Computed properties of W3MoSi2 (Fmm2)

This crystal was derived from Ta3MoSi2 (Fmm2; itself made from Ta2Si by substitution) by replacing Ta by W.

r2SCAN: meta-GGA DFT (VASP), gave the structure
PBEsol: plane-wave DFT (VASP), relaxed for itself
PET-MAD-S 1.6: machine-learned potential, relaxed for itself

Computing times, on virtual CPUs of a shared Intel Xeon server
Method | k-points | One run
r2SCAN (VASP) | 10×10×10 | not given
r2SCAN (GPAW) | 10×10×10 | 6.8 min on 8 CPUs
PBEsol (VASP) | 10×10×10 | not given
TM (VASP) | 10×10×10 | not given
rSCAN (VASP) | 10×10×10 | not given
PET-MAD-S 1.6 | n/a | under 1 s on 1 CPU
PBEsol+DMFT (w2dynamics) | 8×8×8 | not given
One run is the wall time to compute the 6-atom cell from scratch, at fixed geometry with those k-points, plus any analysis of its bands, orbitals and charges, which differs between methods. DMFT's k-points and times are for primitive cells, which can have fewer atoms, and one run covers its bands and all the iterations of its loop.

The density of states is a broadened average over interpolated bands, and can be 20% or more from the value at the Fermi level itself.

data_W3MoSi2
_symmetry_space_group_name_H-M 'Fmm2'
_symmetry_Int_Tables_number 42
_cell_length_a 4.904
_cell_length_b 8.407
_cell_length_c 8.408
_cell_angle_alpha 90
_cell_angle_beta 90
_cell_angle_gamma 90
loop_
_atom_site_label
_atom_site_fract_x
_atom_site_fract_y
_atom_site_fract_z
Si1 0.25 0.25 0.2489
Mo1 0 0 0.1614
W1 0 0 0.8424
W2 0 0.1591 0.4991

Property | r2SCAN | PBEsol | PET-MAD-S 1.6
Formation energy (eV/atom) | −0.185 | −0.237 | −0.192
Volume per atom (Å³) | 14.44 | 14.31 | 14.37
Bulk modulus (GPa) | n/a | n/a | 243
Density of states at E_F (states/eV per atom) | 0.57 | 0.61 | n/a

It has no band gap in r2SCAN, and the states at the Fermi level are mainly W d and Mo d. Dynamical mean-field theory (PBEsol+DMFT in w2dynamics; U = 3.2 eV and J = 0.53 eV on Mo d) describes the paramagnet at 600 K. Such results depend on U and J. The paramagnet is a Fermi liquid. It has a mass enhancement of 1.0 and no large unscreened d moment.

At 0 K, PET-MAD-S 1.6 finds no imaginary vibration in a supercell of 48 atoms.